Computed properties of Li4ZrTiO6 (C2)

Li4ZrTiO6 was modelled from Li2ZrO3 (C2/c) by replacing 50% of the Zr by Ti in an ordered pattern.

How was it computed?
We optimised the atoms and lattice with plane-wave PBEsol in VASP, keeping the symmetry. We then ran G0W0@PBE (VASP) and local-orbital PBE+U (SIESTA; U = 2.5 eV on Ti 3d) on the result.

Computing times, on virtual CPUs of a shared server
Method | k-points | One run
PBEsol (VASP) | 5×5×5 | not given
PBE+U (SIESTA) | 5×5×5 | 2 min on 4 CPUs
SCAN (GPAW) | 5×5×5 | not given
HSEsol (VASP) | 3×3×3 | not given
G0W0@PBE (VASP) | 3×3×2 | not given
One run is the wall time to compute the 12-atom cell from scratch, at fixed geometry with those k-points, plus any analysis of its bands, orbitals and charges, which differs between methods.

The G0W0@PBE k-mesh misses a band edge, which was reached by a step of 0.22 eV along the PBEsol bands. A static permittivity above about 25 can be sensitive to the pseudopotential for Ti. Programs then differ by 10 to 40%, and two that agree can share an error.

Where are the atoms?
The crystal is monoclinic (C2). Its primitive cell in extended XYZ format, in Å:
12
Lattice="2.612 -4.4024 0.0109 2.612 4.4024 0.0109 -1.9316 0 4.8126" pbc="T T T"
Li 2.129 -2.105 1.214
Li 1.163 2.192 3.62
Li 2.129 0.693 1.214
Li 1.163 -0.692 3.62
O 1.344 2.242 0.028
O 4.023 0.614 0.019
O 3.121 -0.705 2.328
O 1.137 -0.705 0.1
O 0.235 0.614 2.409
O 2.914 2.242 2.4
Ti 2.129 3.611 1.214
Zr 1.163 -3.598 3.62

What does the calculation predict?
Property | Method and value
Band gap (eV) | PBEsol gives 2.95, G0W0@PBE gives 4.89, PBE+U gives 3.25
Formation energy (eV/atom) | PBEsol gives −2.781
Volume per atom (Å³) | PBEsol gives 9.24
Mean static permittivity | PBEsol gives 37.7

In PBEsol the valence edge is mainly O p; the conduction edge is mainly Ti d.

What is known of its stability?
At 0 K, PBEsol finds no imaginary vibration at the zone centre. Its PBEsol energy of mixing from Li2ZrO3 and Li2TiO3 in the C2/c structure is +6 meV/atom.